Relaxed structures: RuCoAl2

Films of RuCoAl2 with (110) faces were cut to different thicknesses. Each has the bulk's composition, and bare surfaces. The in-plane lattice was held at the bulk's, and all atoms relaxed.

The (110) surface of RuCoAl2 (Fm-3m), 4.1 Å film, spin-polarized, relaxed in PBEsol (VASP):
8
Lattice="4.1104 0 0 0 5.8129 0 0 0 15.0594" pbc="T T F"
Al 0 1.475 6.308
Al 0 4.338 6.308
Ru 2.055 0 6.654
Co 2.055 2.906 6.717
Co 0 0 8.342
Ru 0 2.906 8.405
Al 2.055 1.432 8.752
Al 2.055 4.381 8.752

The (110) surface of RuCoAl2 (Fm-3m), 6.2 Å film, relaxed in PBEsol (VASP):
12
Lattice="4.1104 0 0 0 5.8129 0 0 0 17.1187" pbc="T T F"
Ru 2.055 0 6.519
Al 0 1.47 6.477
Al 0 4.343 6.477
Co 2.055 2.906 6.619
Co 0 0 8.559
Al 2.055 1.415 8.559
Ru 0 2.906 8.559
Al 2.055 4.398 8.559
Co 2.055 2.906 10.5
Ru 2.055 0 10.6
Al 0 1.47 10.642
Al 0 4.343 10.642

The (110) surface of RuCoAl2 (Fm-3m), 8.2 Å film, relaxed in PBEsol (VASP):
16
Lattice="4.1104 0 0 0 5.8129 0 0 0 19.1781" pbc="T T F"
Ru 2.055 0 6.516
Al 0 1.463 6.474
Al 0 4.35 6.474
Co 2.055 2.906 6.607
Co 0 0 8.578
Al 2.055 1.432 8.563
Ru 0 2.906 8.564
Al 2.055 4.381 8.563
Ru 2.055 0 10.614
Al 0 1.474 10.615
Co 2.055 2.906 10.6
Al 0 4.339 10.615
Co 0 0 12.571
Al 2.055 1.444 12.705
Ru 0 2.906 12.662
Al 2.055 4.369 12.705
